Tetragonal Pd2AgGe from first principles

Pd2AgGe was built from Pd2AgSn (P4/mmm) by replacing Sn by Ge.

Method
We optimised the atoms and lattice with plane-wave PBEsol in our DFT code, keeping the symmetry. We then ran the hybrid HSE06 (VASP) on the result. For comparison we relaxed it with the machine-learned potential MACE-MPA-0.

Computing times, on virtual CPUs of a shared AMD EPYC server
Method | k-points | One run
PBEsol (our DFT code) | 10×10×11 | 31 s on 1 CPU
HSE06 (VASP) | 8×8×10 | not given
RPA@r2SCAN (VASP) | n/a | not given
MACE-MPA-0 | n/a | under 1 s on 1 CPU
PBEsol+DMFT (w2dynamics) | 14×14×14 | not given
One run is the wall time to compute the 4-atom cell from scratch, at fixed geometry with those k-points, plus any analysis of its bands, orbitals and charges, which differs between methods. HSE06 (VASP) takes its exact exchange from every second k-point along each axis. The RPA's time for a cell covers about twenty starts of its program, on the primitive cell and several k-meshes, which count as one run. DMFT's k-points and times are for primitive cells, which can have fewer atoms, and one run covers its bands and all the iterations of its loop.

A machine-learned potential finds that this structure, once disturbed, distorts and gains at least 51 meV per atom. The Fermi velocity is from interpolated bands, which at times puts it 10 to 20% too low. HSE06 tends to make a metal's bands too wide and its moments too large, so a GGA is often nearer to measurement. The density of states is a broadened average over interpolated bands, and can be 20% or more from the value at the Fermi level itself.

Properties
Property | Method and value
Formation energy (eV/atom) | PBEsol gives −0.235, MACE-MPA-0 gives −0.228
Volume per atom (Å³) | PBEsol gives 15.10, MACE-MPA-0 gives 15.94
Bulk modulus (GPa) | PBEsol gives 162, MACE-MPA-0 gives 123
Density of states at E_F (states/eV per atom) | PBEsol gives 0.58, HSE06 gives 0.38
Shear modulus (GPa) | PBEsol gives 40, MACE-MPA-0 gives 29
Debye temperature from elasticity (K) | PBEsol gives 263, MACE-MPA-0 gives 224
Highest phonon at Γ (cm⁻¹) | PBEsol gives 210, MACE-MPA-0 gives 184
Mean Fermi velocity (10⁵ m/s) | PBEsol gives 4.9, HSE06 gives 7.5

It has no band gap in PBEsol. It has none in HSE06 either. OptPBE-vdW in the program VASP has no result, as it relaxes the crystal to another structure. r2SCAN in the program GPAW has no result, as it relaxes the parent to another structure. Dynamical mean-field theory (PBEsol+DMFT in w2dynamics; U = 5.1 eV and J = 0.7 eV on Pd d) describes the paramagnet at 600 K. Such results depend on U and J. The paramagnet is a Fermi liquid. It has a mass enhancement of 1.0 and no large unscreened d moment.

Stability
At 0 K, PBEsol finds no imaginary vibration at the zone centre, though MACE-MPA-0 finds it unstable, with imaginary vibration in a supercell of 32 atoms (down to 52i cm⁻¹). The RPA's numerical error is about 5 meV per atom in a crystal with a clear gap and 15 in one without, or at times three times that, so it doesn't resolve smaller differences. In RPA@r2SCAN (VASP), at the PBEsol geometry and so with some strain energy, this crystal's formation energy from the elements is −0.179 eV/atom.

Structure
Tetragonal, P4/mmm (No. 123), with a = 4.025 Å, c = 3.728 Å
Pd 2e (0, 1/2, 1/2)
Ag 1a (0, 0, 0)
Ge 1c (1/2, 1/2, 0)